Relaxed structures: In2GaAlSb4

In In2GaAlSb4, a fraction x of the Sb atoms was replaced by As. Every composition used one cell of 16 atoms with 8 of these sites, and the atoms and the lattice relaxed.

In2GaAlSb4 (Cm), relaxed in PBE (VASP):
{"group": "Cm", "cell": {"a": 7.869, "b": 4.548, "c": 15.098, "beta": 100.05}, "sites": [["Al", "2a", 0.0001, 0.5, 0.5004], ["Ga", "2a", 0.0003, 0, 0.0004], ["In", "2a", 0.2496, 0.5, 0.2489], ["In", "2a", 0.2498, 0, 0.7492], ["Sb", "2a", 0.1853, 0, 0.5561], ["Sb", "2a", 0.1855, 0.5, 0.0563], ["Sb", "2a", 0.4397, 0, 0.3193], ["Sb", "2a", 0.4397, 0.5, 0.8193]]}

In2GaAlSb4 (Cm), relaxed in vdW-DF-C09 (SIESTA):
{"group": "Cm", "cell": {"a": 7.8, "b": 4.507, "c": 14.968, "beta": 100.04}, "sites": [["Al", "2a", 0.4997, 0, 0.4992], ["Ga", "2a", 0.5, 0.5, 0.9993], ["In", "2a", 0.2501, 0.5, 0.2509], ["In", "2a", 0.2504, 0, 0.7515], ["Sb", "2a", 0.0601, 0, 0.1807], ["Sb", "2a", 0.0603, 0.5, 0.681], ["Sb", "2a", 0.3146, 0.5, 0.4436], ["Sb", "2a", 0.3148, 0, 0.9438]]}

In2GaAlSb3As (Cm), relaxed in PBE (VASP):
{"group": "Cm", "cell": {"a": 29.372, "b": 4.463, "c": 7.721, "beta": 94.99}, "sites": [["Al", "2a", 0.2518, 0.5, 0.2395], ["Al", "2a", 0.2521, 0, 0.7628], ["As", "2a", 0.0294, 0, 0.3433], ["As", "2a", 0.2757, 0, 0.0922], ["Ga", "2a", 0.0012, 0, 0.018], ["Ga", "2a", 0.0029, 0.5, 0.4851], ["In", "2a", 0.1216, 0, 0.373], ["In", "2a", 0.1233, 0.5, 0.8745], ["In", "2a", 0.3678, 0, 0.1204], ["In", "2a", 0.3775, 0.5, 0.6267], ["Sb", "2a", 0.0265, 0.5, 0.8432], ["Sb", "2a", 0.16, 0.5, 0.2201], ["Sb", "2a", 0.1602, 0, 0.7193], ["Sb", "2a", 0.28, 0.5, 0.5933], ["Sb", "2a", 0.4089, 0.5, 0.9783], ["Sb", "2a", 0.4111, 0, 0.4602]]}

In2GaAlSb3As (Cm), relaxed in vdW-DF-C09 (SIESTA):
{"group": "Cm", "cell": {"a": 29.132, "b": 4.426, "c": 7.656, "beta": 94.97}, "sites": [["Al", "2a", 0.2477, 0.5, 0.2377], ["Al", "2a", 0.248, 0, 0.7596], ["As", "2a", 0.2246, 0.5, 0.9074], ["As", "2a", 0.4705, 0.5, 0.6558], ["Ga", "2a", 0.497, 0, 0.5147], ["Ga", "2a", 0.4987, 0.5, 0.9813], ["In", "2a", 0.1221, 0, 0.3728], ["In", "2a", 0.1325, 0.5, 0.8798], ["In", "2a", 0.3771, 0, 0.1265], ["In", "2a", 0.3784, 0.5, 0.6276], ["Sb", "2a", 0.0888, 0.5, 0.5405], ["Sb", "2a", 0.091, 0, 0.0207], ["Sb", "2a", 0.2196, 0, 0.4066], ["Sb", "2a", 0.3399, 0.5, 0.2813], ["Sb", "2a", 0.3402, 0, 0.7807], ["Sb", "2a", 0.4739, 0, 0.1572]]}

In4Ga2Al2Sb3As5 (Cm), relaxed in vdW-DF-C09 (SIESTA):
{"group": "Cm", "cell": {"a": 28.281, "b": 4.31, "c": 7.465, "beta": 95.09}, "sites": [["Al", "2a", 0.2484, 0.5, 0.2588], ["Al", "2a", 0.2543, 0, 0.7396], ["As", "2a", 0.0265, 0.5, 0.847], ["As", "2a", 0.16, 0.5, 0.2203], ["As", "2a", 0.2784, 0.5, 0.5886], ["As", "2a", 0.4091, 0.5, 0.9616], ["As", "2a", 0.41, 0, 0.4773], ["Ga", "2a", 0.4968, 0.5, 0.9851], ["Ga", "2a", 0.4984, 0, 0.5166], ["In", "2a", 0.1214, 0.5, 0.8862], ["In", "2a", 0.1252, 0, 0.3635], ["In", "2a", 0.3735, 0.5, 0.6193], ["In", "2a", 0.3812, 0, 0.1305], ["Sb", "2a", 0.0256, 0, 0.3399], ["Sb", "2a", 0.1602, 0, 0.7204], ["Sb", "2a", 0.281, 0, 0.0954]]}

In2GaAlSbAs3 (Cm), relaxed in PBE (VASP):
{"group": "Cm", "cell": {"a": 28.171, "b": 4.304, "c": 7.454, "beta": 95.05}, "sites": [["Al", "2a", 0.2483, 0.5, 0.2382], ["Al", "2a", 0.2483, 0, 0.7616], ["As", "2a", 0.0292, 0, 0.3434], ["As", "2a", 0.1601, 0.5, 0.2197], ["As", "2a", 0.1601, 0, 0.7192], ["As", "2a", 0.2756, 0, 0.0927], ["As", "2a", 0.4084, 0.5, 0.9767], ["As", "2a", 0.4109, 0, 0.462], ["Ga", "2a", 0.4972, 0.5, 0.0164], ["Ga", "2a", 0.4994, 0, 0.4847], ["In", "2a", 0.1258, 0, 0.3739], ["In", "2a", 0.1274, 0.5, 0.8758], ["In", "2a", 0.372, 0, 0.1228], ["In", "2a", 0.3809, 0.5, 0.6274], ["Sb", "2a", 0.0266, 0.5, 0.843], ["Sb", "2a", 0.2796, 0.5, 0.5925]]}

In2GaAlSbAs3 (Cm), relaxed in vdW-DF-C09 (SIESTA):
{"group": "Cm", "cell": {"a": 27.977, "b": 4.274, "c": 7.4, "beta": 95.03}, "sites": [["Al", "2a", 0.2514, 0.5, 0.2393], ["Al", "2a", 0.2515, 0, 0.7611], ["As", "2a", 0.0891, 0.5, 0.5388], ["As", "2a", 0.0917, 0, 0.0226], ["As", "2a", 0.2245, 0.5, 0.9072], ["As", "2a", 0.34, 0.5, 0.2809], ["As", "2a", 0.3402, 0, 0.7803], ["As", "2a", 0.4707, 0.5, 0.6559], ["Ga", "2a", 0.0004, 0.5, 0.5153], ["Ga", "2a", 0.0026, 0, 0.9832], ["In", "2a", 0.1188, 0, 0.3724], ["In", "2a", 0.1285, 0.5, 0.8776], ["In", "2a", 0.373, 0, 0.1244], ["In", "2a", 0.3744, 0.5, 0.626], ["Sb", "2a", 0.2198, 0, 0.4077], ["Sb", "2a", 0.4736, 0, 0.1573]]}

In2GaAlAs4 (Cm), relaxed in PBE (VASP):
{"group": "Cm", "cell": {"a": 7.301, "b": 4.218, "c": 14.014, "beta": 100.02}, "sites": [["Al", "2a", 0.0001, 0.5, 0.5003], ["As", "2a", 0.1848, 0, 0.5544], ["As", "2a", 0.1853, 0.5, 0.056], ["As", "2a", 0.44, 0.5, 0.8199], ["As", "2a", 0.4403, 0, 0.3212], ["Ga", "2a", 0.5, 0.5, 0.9999], ["In", "2a", 0.2496, 0, 0.7486], ["In", "2a", 0.2499, 0.5, 0.2497]]}

In2GaAlAs4 (Cm), relaxed in vdW-DF-C09 (SIESTA):
{"group": "Cm", "cell": {"a": 7.255, "b": 4.191, "c": 13.929, "beta": 100.03}, "sites": [["Al", "2a", 0.4996, 0, 0.4992], ["As", "2a", 0.0599, 0.5, 0.6791], ["As", "2a", 0.0601, 0, 0.1801], ["As", "2a", 0.3146, 0, 0.9441], ["As", "2a", 0.315, 0.5, 0.4453], ["Ga", "2a", 0.4999, 0.5, 0.9999], ["In", "2a", 0.2505, 0, 0.7508], ["In", "2a", 0.2505, 0.5, 0.2515]]}
